Relaxed structures: UPtGa5

The amount of Al in UPtGa5 was varied, by putting it in place of one Ga atom (12-fold site) in cells of 28, 14 and 7 atoms. In each cell the atoms and the lattice relaxed.

UPtGa5 (P4/mmm), spin-polarized, not the ground state, relaxed in PBEsol:
{"group": "P4/mmm", "cell": {"a": 4.293, "c": 6.73}, "sites": [["Ga", "1c", 0.5, 0.5, 0], ["Ga", "4i", 0, 0.5, 0.2916], ["Pt", "1b", 0, 0, 0.5], ["U", "1a", 0, 0, 0]]}

UPtGa5 (P4/mmm), spin-polarized, not the ground state, relaxed in r2SCAN (doubtful):
{"group": "P4/mmm", "cell": {"a": 4.341, "c": 6.872}, "sites": [["Ga", "1c", 0.5, 0.5, 0], ["Ga", "4i", 0, 0.5, 0.2975], ["Pt", "1b", 0, 0, 0.5], ["U", "1a", 0, 0, 0]]}

Al substituting for Ga (12-fold site) in UPtGa5 (P4/mmm), 5% Al, spin-polarized, not the ground state, relaxed in PBEsol:
{"group": "I4/mmm", "cell": {"a": 8.591, "c": 13.446}, "sites": [["Al", "2b", 0, 0, 0.5], ["Ga", "2a", 0, 0, 0], ["Ga", "4c", 0, 0.5, 0], ["Ga", "16n", 0, 0.2478, 0.3549], ["Ga", "16n", 0, 0.2509, 0.1464], ["Pt", "8f", 0.25, 0.25, 0.25], ["U", "8h", 0.2488, 0.2488, 0]]}

Al substituting for Ga (12-fold site) in UPtGa5 (P4/mmm), 10% Al, spin-polarized, not the ground state, relaxed in PBEsol:
{"group": "I4/mmm", "cell": {"a": 6.079, "c": 13.425}, "sites": [["Al", "2a", 0, 0, 0], ["Ga", "2b", 0, 0, 0.5], ["Ga", "16m", 0.2487, 0.2487, 0.1456], ["Pt", "4d", 0, 0.5, 0.25], ["U", "4c", 0, 0.5, 0]]}

Al substituting for Ga (12-fold site) in UPtGa5 (P4/mmm), 20% Al, spin-polarized, not the ground state, relaxed in PBEsol:
7
Lattice="4.3066 0 0 0 4.3066 0 0 0 6.6782" pbc="T T T"
U 0 0 0
Al 2.153 2.153 0
Ga 2.153 0 1.938
Ga 0 2.153 1.938
Pt 0 0 3.339
Ga 2.153 0 4.74
Ga 0 2.153 4.74
